Magnetic moments of CuFeTaO4 (P4322)

The starting structure is that of LiMnNbO4 (P4322), with Mn replaced by Fe, Nb replaced by Ta, and Li replaced by Cu.

VASP relaxed the atoms and the lattice in PBE+U, with PBE PAW potentials (O, Fe_pv, Cu, Ta_pv), a 520 eV cutoff, Gaussian smearing of 0.05 eV, U = 5.3 eV on Fe d and 4×4×3 k-points along the computed cell's own vectors. r2SCAN was run once at that geometry, with no U, from the same starting spins. The spins are collinear and spin–orbit coupling is left out, so no moment has an orbital part. An atom's moment is the part within a sphere round it, so the atoms' moments needn't add up to the cell's. In a test, such moments on V to Ni lay typically 0.2 to 0.4 μB from measured ordered moments. In a test, a search of spin orders like the one below ended with antiparallel spins for three in four known antiferromagnets, and with parallel ones for seven in eight ferromagnets.

Computing times, on virtual CPUs of a shared server
Method | k-points | Work | Runs | Total CPU time
PBE+U (VASP) | 4×4×3 | 1 cell of 28 atoms, relaxed | 5 | 24 h
r2SCAN (VASP) | 4×4×3 | 1 cell of 28 atoms, fixed geometry | 1 | 2.2 h
A total includes any relaxation, mostly from another method's geometry, and further runs for band edges, spin states, other properties or references, whose cells and meshes can differ.

A machine-learned potential finds that the relaxed structure, once disturbed, distorts and gains about 62 meV per atom or more. The PBE+U formation energy is against the pure elements, each relaxed by the same method but with no U on Fe. It includes the fitted corrections of Wang et al. (2021) that the Materials Project uses: −0.687 eV for each O and −2.256 eV for each Fe. In a test on known compounds, such values lay typically 0.05 eV per atom from measured enthalpies, and over 0.18 in one case of ten. It doesn't show whether the crystal is stable against other compounds.

The crystal is tetragonal (P4322). Its 28-atom cell in JSON:
{"lattice_angstrom": [[6.1646, 0.0, 0.0], [0.0, 6.1646, 0.0], [0.0, 0.0, 9.1154]], "species": ["O", "O", "O", "O", "O", "O", "O", "O", "O", "O", "O", "O", "O", "O", "O", "O", "Fe", "Fe", "Fe", "Fe", "Cu", "Cu", "Cu", "Cu", "Ta", "Ta", "Ta", "Ta"], "fractional": [[0.9982, 0.2617, 0.7648], [0.9982, 0.7383, 0.7352], [0.2617, 0.9982, 0.4852], [0.2617, 0.0018, 0.0148], [0.7383, 0.9982, 0.5148], [0.7383, 0.0018, 0.9852], [0.0018, 0.2617, 0.2352], [0.0018, 0.7383, 0.2648], [0.2619, 0.5011, 0.5042], [0.2619, 0.4989, 0.9958], [0.5011, 0.2619, 0.7458], [0.5011, 0.7381, 0.7542], [0.4989, 0.2619, 0.2542], [0.4989, 0.7381, 0.2458], [0.7381, 0.4989, 0.0042], [0.7381, 0.5011, 0.4958], [0.5, 0.2435, 0.5], [0.5, 0.7565, 0.0], [0.2435, 0.5, 0.75], [0.7565, 0.5, 0.25], [0.0, 0.223, 0.5], [0.0, 0.777, 0.0], [0.223, 0.0, 0.75], [0.777, 0.0, 0.25], [0.2584, 0.2584, 0.125], [0.2584, 0.7416, 0.375], [0.7416, 0.2584, 0.875], [0.7416, 0.7416, 0.625]]}

Spin moments in μB, in the same order of atoms:
PBE+U: 0.02 0.02 0.02 0.02 0.02 0.02 0.02 0.02 0.03 0.03 0.03 0.03 0.03 0.03 0.03 0.03 3.74 3.74 3.74 3.74 0.02 0.02 0.02 0.02 0.04 0.04 0.04 0.04
r2SCAN: 0.04 0.04 0.04 0.04 0.04 0.04 0.04 0.04 0.06 0.06 0.06 0.06 0.06 0.06 0.06 0.06 3.65 3.65 3.65 3.65 0.05 0.05 0.05 0.05 0.03 0.03 0.03 0.03

Property | Method and value
Net spin moment of the 28-atom cell | PBE+U gives 16.00 μB, r2SCAN gives 16.00 μB
Formation energy | PBE+U gives −2.088 eV/atom
Volume | PBE+U gives 12.37 Å³ per atom

In PBE+U the state given has parallel spins, and a gap at the computed k-points. Its spins started with sizes of 5 μB on Fe and 1 μB on Cu. The crystal was first relaxed from a start with parallel spins, and two other patterns of signs were then tried at that geometry. The first state is the one given. The nearest other had antiparallel spins that don't cancel, with a net moment of 8.00 μB for this cell, and lay within 1 meV per atom of Fe of it, above or below. So small a difference leaves the true order open. The relaxation kept the symmetry of the atoms and their starting spins. Any distortions of under 0.02 Å were then averaged out.